Relaxed structures: LiCl

The outermost plane of Li on both faces of a (110) film of LiCl was replaced by Na, Cu or Ag. The film has 20 atoms in its cell. They relaxed, at the in-plane lattice that an earlier step gave it.

A (110) film of LiCl, about 12 Å thick, relaxed in PBEsol:
20
Lattice="3.9273 0 0 0 9.2524 0 0 0 23.7077" pbc="T T F"
Cl 1.964 4.626 6.671
Li 0 0 6.868
Li 0 4.626 7.735
Cl 1.964 0 7.838
Cl 0 2.831 9.526
Cl 0 6.422 9.526
Li 1.964 1.671 9.698
Li 1.964 7.582 9.698
Li 0 4.626 11.036
Cl 1.964 0 11.368
Cl 1.964 4.626 12.34
Li 0 0 12.672
Li 1.964 2.955 14.01
Li 1.964 6.297 14.01
Cl 0 1.795 14.182
Cl 0 7.457 14.182
Cl 1.964 4.626 15.869
Li 0 0 15.973
Li 0 4.626 16.84
Cl 1.964 0 17.037

A (110) film of LiCl, about 12 Å thick, relaxed in r2SCAN:
20
Lattice="3.9273 0 0 0 9.2524 0 0 0 23.7077" pbc="T T F"
Cl 1.964 4.626 6.625
Li 0 0 6.787
Li 0 4.626 7.708
Cl 1.964 0 7.784
Cl 0 2.829 9.511
Cl 0 6.423 9.511
Li 1.964 1.658 9.668
Li 1.964 7.594 9.668
Li 0 4.626 11.032
Cl 1.964 0 11.358
Cl 1.964 4.626 12.349
Li 0 0 12.676
Li 1.964 2.968 14.04
Li 1.964 6.285 14.04
Cl 0 1.797 14.197
Cl 0 7.456 14.197
Cl 1.964 4.626 15.924
Li 0 0 16
Li 0 4.626 16.921
Cl 1.964 0 17.083

A (110) film of LiCl, about 12 Å thick, with Na for the outermost Li, relaxed in PBEsol:
20
Lattice="3.9273 0 0 0 9.2524 0 0 0 23.3635" pbc="T T F"
Na 0 0 6.271
Cl 1.964 4.626 6.345
Li 0 4.626 7.504
Cl 1.964 0 7.773
Cl 0 2.848 9.29
Cl 0 6.404 9.29
Li 1.964 1.657 9.534
Li 1.964 7.596 9.534
Li 0 4.626 10.816
Cl 1.964 0 11.246
Cl 1.964 4.626 12.117
Li 0 0 12.548
Li 1.964 2.97 13.83
Li 1.964 6.283 13.83
Cl 0 1.778 14.074
Cl 0 7.475 14.074
Cl 1.964 4.626 15.59
Li 0 0 15.859
Cl 1.964 0 17.019
Na 0 4.626 17.093

A (110) film of LiCl, about 12 Å thick, with Na for the outermost Li, relaxed in r2SCAN:
20
Lattice="3.9273 0 0 0 9.2524 0 0 0 23.3635" pbc="T T F"
Na 0 0 6.195
Cl 1.964 4.626 6.308
Li 0 4.626 7.487
Cl 1.964 0 7.714
Cl 0 2.845 9.279
Cl 0 6.407 9.279
Li 1.964 1.641 9.501
Li 1.964 7.611 9.501
Li 0 4.626 10.815
Cl 1.964 0 11.234
Cl 1.964 4.626 12.129
Li 0 0 12.549
Li 1.964 2.985 13.862
Li 1.964 6.267 13.862
Cl 0 1.781 14.085
Cl 0 7.472 14.085
Cl 1.964 4.626 15.65
Li 0 0 15.877
Cl 1.964 0 17.055
Na 0 4.626 17.168

A (110) film of LiCl, about 12 Å thick, with Cu for the outermost Li, relaxed in PBEsol:
20
Lattice="3.9273 0 0 0 9.2524 0 0 0 23.3635" pbc="T T F"
Cl 1.964 4.626 6.652
Cu 0 0 6.851
Cl 1.964 0 7.52
Li 0 4.626 7.646
Li 1.964 1.735 9.508
Cl 0 2.847 9.455
Cl 0 6.406 9.455
Li 1.964 7.517 9.508
Li 0 4.626 10.978
Cl 1.964 0 11.082
Cl 1.964 4.626 12.282
Li 0 0 12.386
Cl 0 1.779 13.908
Li 1.964 2.891 13.855
Li 1.964 6.361 13.855
Cl 0 7.473 13.908
Li 0 0 15.718
Cl 1.964 4.626 15.843
Cu 0 4.626 16.513
Cl 1.964 0 16.711

A (110) film of LiCl, about 12 Å thick, with Cu for the outermost Li, relaxed in r2SCAN:
20
Lattice="3.9273 0 0 0 9.2524 0 0 0 23.3635" pbc="T T F"
Cl 1.964 4.626 6.572
Cu 0 0 6.792
Cl 1.964 0 7.503
Li 0 4.626 7.583
Cl 0 2.836 9.411
Cl 0 6.416 9.411
Li 1.964 1.711 9.495
Li 1.964 7.541 9.495
Li 0 4.626 10.935
Cl 1.964 0 11.108
Cl 1.964 4.626 12.255
Li 0 0 12.429
Li 1.964 2.915 13.869
Li 1.964 6.337 13.869
Cl 0 1.79 13.952
Cl 0 7.463 13.952
Li 0 0 15.781
Cl 1.964 4.626 15.86
Cu 0 4.626 16.572
Cl 1.964 0 16.792

A (110) film of LiCl, about 12 Å thick, with Ag for the outermost Li, relaxed in PBEsol:
20
Lattice="3.9273 0 0 0 9.2524 0 0 0 23.3635" pbc="T T F"
Ag 0 0 6.359
Cl 1.964 4.626 6.523
Li 0 4.626 7.58
Cl 1.964 0 7.655
Cl 0 2.851 9.392
Cl 0 6.401 9.392
Li 1.964 1.713 9.521
Li 1.964 7.54 9.521
Li 0 4.626 10.917
Cl 1.964 0 11.141
Cl 1.964 4.626 12.222
Li 0 0 12.447
Li 1.964 2.913 13.842
Li 1.964 6.339 13.842
Cl 0 1.775 13.971
Cl 0 7.477 13.971
Cl 1.964 4.626 15.708
Li 0 0 15.784
Cl 1.964 0 16.841
Ag 0 4.626 17.004

A (110) film of LiCl, about 12 Å thick, with Ag for the outermost Li, relaxed in r2SCAN:
20
Lattice="3.9273 0 0 0 9.2524 0 0 0 23.3635" pbc="T T F"
Ag 0 0 6.248
Cl 1.964 4.626 6.435
Li 0 4.626 7.523
Cl 1.964 0 7.645
Cl 0 2.843 9.345
Cl 0 6.41 9.345
Li 1.964 1.686 9.506
Li 1.964 7.566 9.506
Li 0 4.626 10.873
Cl 1.964 0 11.171
Cl 1.964 4.626 12.193
Li 0 0 12.49
Li 1.964 2.94 13.858
Li 1.964 6.312 13.858
Cl 0 1.784 14.018
Cl 0 7.469 14.018
Cl 1.964 4.626 15.719
Li 0 0 15.84
Cl 1.964 0 16.928
Ag 0 4.626 17.115
